Relaxed structures: InGaNAs

Films of InGaNAs with (110) faces were cut to different thicknesses. Each has the bulk's composition, and bare surfaces. Indices refer to the conventional cell of the ordered crystal (Pmc21). The in-plane lattice was held at the bulk's, and all atoms relaxed.

InGaNAs (Pmc21), relaxed in r2SCAN+D4:
{"group": "Pmc2_1", "cell": {"a": 3.804, "b": 6.514, "c": 5.964}, "sites": [["As", "2b", 0.5, 0.1877, 0.6031], ["Ga", "2a", 0, 0.3768, 0.4636], ["In", "2b", 0.5, 0.2119, 0.0402], ["N", "2a", 0, 0.3658, 0.1331]]}

The (110) surface of InGaNAs (Pmc21), 6.6 Å film, relaxed in r2SCAN:
16
Lattice="5.9843 0 0 0 7.5731 0 0 0 17.6882" pbc="T T F"
As 0.5 2.085 6.069
In 2.932 2.298 6.837
N 0.903 5.566 7.07
Ga 2.726 5.499 7.271
Ga 5.842 4.022 7.475
N 3.855 4.029 7.699
In 0.352 7.523 7.66
As 3.715 0.047 7.828
As 0.723 3.799 9.86
In 3.344 3.895 10.028
N 0.863 7.39 9.989
Ga 2.85 7.397 10.213
Ga 5.718 5.92 10.417
N 3.896 5.853 10.618
In 5.924 1.547 10.851
As 3.492 1.76 11.619

The (110) surface of InGaNAs (Pmc21), 6.6 Å film, relaxed in PBEsol:
16
Lattice="5.9734 0 0 0 7.5553 0 0 0 17.6882" pbc="T T F"
As 0.483 2.067 6.071
In 2.917 2.285 6.84
N 0.898 5.553 7.074
Ga 2.72 5.483 7.292
Ga 5.832 4.004 7.48
N 3.85 4.008 7.706
In 0.368 7.511 7.683
As 3.72 0.049 7.84
As 0.733 3.788 9.848
In 3.354 3.881 10.005
N 0.863 7.384 9.983
Ga 2.845 7.388 10.208
Ga 5.707 5.908 10.397
N 3.885 5.838 10.614
In 5.904 1.551 10.848
As 3.47 1.77 11.618

The (110) surface of InGaNAs (Pmc21), 6.6 Å film, relaxed in r2SCAN+D4:
16
Lattice="5.9641 0 0 0 7.5431 0 0 0 17.6882" pbc="T T F"
As 0.492 2.076 6.059
In 2.92 2.292 6.826
N 0.901 5.548 7.071
Ga 2.72 5.484 7.276
Ga 5.823 4.005 7.47
N 3.843 4.013 7.702
In 0.354 7.502 7.665
As 3.703 0.057 7.839
As 0.721 3.774 9.85
In 3.336 3.871 10.023
N 0.861 7.361 9.986
Ga 2.841 7.368 10.218
Ga 5.702 5.89 10.412
N 3.883 5.825 10.617
In 5.902 1.538 10.862
As 3.474 1.754 11.63

The (110) surface of InGaNAs (Pmc21), 9.9 Å film, relaxed in r2SCAN:
24
Lattice="5.9843 0 0 0 7.5731 0 0 0 20.9765" pbc="T T F"
As 0.476 2.034 6.121
In 2.876 2.281 6.932
N 0.843 5.61 6.995
Ga 2.66 5.515 7.127
Ga 5.821 4.049 7.418
N 3.821 4.084 7.629
In 0.341 7.52 7.82
As 3.71 7.553 7.821
As 0.669 3.903 9.782
In 3.309 4.083 9.874
N 0.872 7.435 10.038
Ga 2.849 7.38 10.143
Ga 5.841 5.961 10.833
N 3.864 5.906 10.939
In 0.317 1.685 11.102
As 3.661 1.866 11.195
As 0.717 5.788 13.156
In 3.333 5.822 13.157
N 0.829 1.684 13.347
Ga 2.829 1.719 13.558
Ga 5.652 0.253 13.849
N 3.836 0.158 13.981
In 5.868 3.487 14.045
As 3.468 3.735 14.855

The (110) surface of InGaNAs (Pmc21), 9.9 Å film, relaxed in PBEsol:
24
Lattice="5.9734 0 0 0 7.5553 0 0 0 20.9765" pbc="T T F"
As 0.459 2.014 6.124
In 2.851 2.278 6.955
N 0.832 5.602 6.998
Ga 2.65 5.505 7.151
Ga 5.806 4.033 7.418
N 3.816 4.072 7.635
In 0.35 7.507 7.841
As 3.711 7.544 7.833
As 0.678 3.891 9.77
In 3.317 4.069 9.872
N 0.875 7.421 10.04
Ga 2.849 7.364 10.147
Ga 5.836 5.946 10.83
N 3.862 5.889 10.937
In 0.33 1.686 11.105
As 3.665 1.864 11.207
As 0.724 5.766 13.144
In 3.337 5.803 13.136
N 0.829 1.683 13.341
Ga 2.82 1.722 13.559
Ga 5.637 0.25 13.825
N 3.819 0.153 13.978
In 5.837 3.477 14.021
As 3.446 3.741 14.852

The (110) surface of InGaNAs (Pmc21), 9.9 Å film, relaxed in r2SCAN+D4:
24
Lattice="5.9641 0 0 0 7.5431 0 0 0 20.9765" pbc="T T F"
As 0.469 2.026 6.117
In 2.864 2.275 6.931
N 0.84 5.594 6.998
Ga 2.654 5.5 7.133
Ga 5.802 4.033 7.42
N 3.809 4.07 7.635
In 0.343 7.499 7.827
As 3.698 7.531 7.836
As 0.667 3.884 9.777
In 3.299 4.065 9.872
N 0.868 7.408 10.037
Ga 2.839 7.353 10.15
Ga 5.821 5.936 10.827
N 3.85 5.88 10.939
In 0.317 1.68 11.105
As 3.649 1.862 11.2
As 0.716 5.758 13.141
In 3.325 5.789 13.149
N 0.827 1.676 13.341
Ga 2.82 1.712 13.556
Ga 5.636 0.245 13.843
N 3.822 0.152 13.979
In 5.846 3.471 14.045
As 3.451 3.72 14.86

The (110) surface of InGaNAs (Pmc21), 13.2 Å film, relaxed in r2SCAN:
32
Lattice="5.9843 0 0 0 7.5731 0 0 0 24.2648" pbc="T T F"
As 0.443 2.062 6.111
In 2.841 2.31 6.922
N 0.815 5.619 7.032
Ga 2.63 5.514 7.148
Ga 5.798 4.053 7.453
N 3.794 4.09 7.678
As 3.692 7.569 7.748
In 0.319 7.552 7.817
As 0.644 3.875 9.813
In 3.271 4.09 9.917
N 0.857 7.472 10.02
Ga 2.826 7.398 10.055
Ga 5.848 5.977 10.798
N 3.862 5.956 10.886
In 0.327 1.682 11.214
As 3.682 1.813 11.165
As 0.69 5.879 13.1
In 3.319 6.009 13.05
N 0.87 1.735 13.378
Ga 2.856 1.714 13.466
N 3.849 0.219 14.245
Ga 5.818 0.293 14.21
In 0.279 3.601 14.347
As 3.636 3.816 14.451
In 3.312 0.139 16.448
As 0.7 0.122 16.516
N 0.802 3.601 16.587
Ga 2.806 3.638 16.812
Ga 5.623 2.177 17.117
N 3.807 2.072 17.233
In 5.833 5.381 17.343
As 3.435 5.629 18.154

The (110) surface of InGaNAs (Pmc21), 13.2 Å film, relaxed in PBEsol:
32
Lattice="5.9734 0 0 0 7.5553 0 0 0 24.2648" pbc="T T F"
As 0.422 2.048 6.119
In 2.813 2.313 6.949
N 0.801 5.613 7.042
Ga 2.618 5.507 7.177
Ga 5.78 4.04 7.459
N 3.786 4.081 7.693
As 3.692 0.009 7.756
In 0.326 7.543 7.841
As 0.65 3.861 9.81
In 3.273 4.083 9.923
N 0.86 7.461 10.026
Ga 2.826 7.385 10.058
Ga 5.843 5.962 10.795
N 3.862 5.945 10.887
In 0.338 1.682 11.223
As 3.686 1.816 11.172
In 3.325 5.991 13.042
As 0.699 5.857 13.092
N 0.875 1.728 13.378
Ga 2.856 1.711 13.469
N 3.846 0.212 14.239
Ga 5.812 0.288 14.206
In 0.287 3.59 14.342
As 3.637 3.812 14.455
In 3.313 0.13 16.424
As 0.705 0.108 16.509
N 0.799 3.592 16.571
Ga 2.793 3.633 16.806
Ga 5.604 2.166 17.088
N 3.788 2.06 17.223
In 5.799 5.36 17.315
As 3.409 5.625 18.146

The (110) surface of InGaNAs (Pmc21), 13.2 Å film, relaxed in r2SCAN+D4:
32
Lattice="5.9641 0 0 0 7.5431 0 0 0 24.2648" pbc="T T F"
As 0.435 2.055 6.113
In 2.829 2.304 6.926
N 0.811 5.602 7.04
Ga 2.623 5.497 7.16
Ga 5.778 4.037 7.462
N 3.782 4.075 7.691
As 3.681 0.004 7.765
In 0.321 7.531 7.828
As 0.642 3.856 9.815
In 3.262 4.071 9.923
N 0.854 7.445 10.023
Ga 2.816 7.371 10.063
Ga 5.829 5.952 10.798
N 3.849 5.932 10.889
In 0.327 1.678 11.22
As 3.671 1.807 11.174
In 3.309 5.983 13.045
As 0.689 5.854 13.091
N 0.867 1.729 13.376
Ga 2.847 1.708 13.467
N 3.836 0.215 14.242
Ga 5.798 0.289 14.201
In 0.28 3.589 14.342
As 3.625 3.804 14.449
In 3.303 0.13 16.437
As 0.699 0.114 16.5
N 0.8 3.586 16.574
Ga 2.796 3.624 16.803
Ga 5.606 2.163 17.105
N 3.793 2.059 17.225
In 5.811 5.356 17.339
As 3.417 5.605 18.152

The (110) surface of InGaNAs (Pmc21), 16.4 Å film, relaxed in r2SCAN:
40
Lattice="5.9843 0 0 0 7.5731 0 0 0 27.5532" pbc="T T F"
As 0.43 2.068 6.114
In 2.825 2.316 6.933
N 0.797 5.636 7.015
Ga 2.612 5.526 7.128
Ga 5.781 4.069 7.439
N 3.777 4.105 7.665
In 0.304 7.559 7.825
As 3.676 7.57 7.755
As 0.628 3.902 9.795
In 3.253 4.125 9.903
N 0.84 7.486 10.033
Ga 2.807 7.401 10.062
Ga 5.838 5.987 10.816
N 3.847 5.97 10.919
As 3.676 1.837 11.112
In 0.314 1.72 11.206
As 0.672 5.848 13.117
In 3.291 6.017 13.082
Ga 2.839 1.734 13.388
N 0.864 1.771 13.359
N 3.856 0.27 14.195
Ga 5.831 0.307 14.165
As 3.665 3.765 14.437
In 0.299 3.597 14.471
In 3.307 0.32 16.347
As 0.683 0.203 16.441
N 0.855 3.644 16.635
Ga 2.846 3.626 16.737
N 3.833 2.128 17.52
Ga 5.799 2.213 17.491
In 0.261 5.489 17.651
As 3.62 5.711 17.758
In 3.296 2.054 19.728
As 0.684 2.043 19.798
N 0.785 5.508 19.888
Ga 2.789 5.545 20.114
Ga 5.604 4.088 20.425
N 3.789 3.978 20.539
In 5.817 7.298 20.62
As 3.422 7.546 21.439

The (110) surface of InGaNAs (Pmc21), 16.4 Å film, relaxed in PBEsol:
40
Lattice="5.9734 0 0 0 7.5553 0 0 0 27.5532" pbc="T T F"
As 0.407 2.059 6.128
In 2.794 2.326 6.967
N 0.78 5.638 7.029
Ga 2.597 5.527 7.161
Ga 5.761 4.063 7.447
N 3.768 4.105 7.683
As 3.673 0.017 7.769
In 0.308 0.002 7.856
As 0.633 3.895 9.793
In 3.254 4.125 9.912
N 0.841 7.481 10.046
Ga 2.805 7.394 10.071
Ga 5.831 5.978 10.818
N 3.846 5.965 10.926
As 3.679 1.847 11.121
In 0.326 1.727 11.218
As 0.679 5.823 13.115
In 3.292 6.008 13.08
Ga 2.84 1.735 13.394
N 0.869 1.767 13.363
N 3.856 0.269 14.191
Ga 5.827 0.301 14.159
As 3.665 3.768 14.439
In 0.305 3.584 14.473
In 3.312 0.308 16.335
As 0.692 0.189 16.433
N 0.86 3.626 16.627
Ga 2.845 3.613 16.735
N 3.828 2.111 17.507
Ga 5.792 2.198 17.482
In 0.267 5.466 17.641
As 3.619 5.696 17.76
In 3.295 2.034 19.697
As 0.687 2.018 19.784
N 0.781 5.486 19.87
Ga 2.774 5.528 20.106
Ga 5.583 4.064 20.392
N 3.767 3.954 20.524
In 5.78 7.265 20.586
As 3.394 7.533 21.426

The (110) surface of InGaNAs (Pmc21), 16.4 Å film, relaxed in r2SCAN+D4:
40
Lattice="5.9641 0 0 0 7.5431 0 0 0 27.5532" pbc="T T F"
As 0.422 2.054 6.121
In 2.813 2.303 6.942
N 0.792 5.613 7.026
Ga 2.604 5.503 7.143
Ga 5.761 4.047 7.451
N 3.765 4.085 7.682
In 0.305 7.532 7.842
As 3.664 7.541 7.776
As 0.626 3.882 9.802
In 3.244 4.103 9.912
N 0.837 7.456 10.042
Ga 2.797 7.37 10.075
Ga 5.818 5.959 10.822
N 3.834 5.941 10.928
As 3.665 1.829 11.123
In 0.315 1.713 11.214
As 0.672 5.823 13.115
In 3.282 5.99 13.084
Ga 2.83 1.728 13.39
N 0.861 1.766 13.359
N 3.843 0.267 14.194
Ga 5.812 0.304 14.163
As 3.654 3.752 14.438
In 0.3 3.586 14.469
In 3.297 0.32 16.339
As 0.683 0.204 16.43
N 0.852 3.634 16.625
Ga 2.836 3.616 16.731
N 3.819 2.12 17.511
Ga 5.779 2.206 17.478
In 0.262 5.473 17.641
As 3.608 5.694 17.752
In 3.287 2.043 19.712
As 0.682 2.035 19.777
N 0.782 5.491 19.871
Ga 2.779 5.529 20.102
Ga 5.586 4.072 20.41
N 3.774 3.963 20.528
In 5.795 7.272 20.611
As 3.404 7.521 21.432
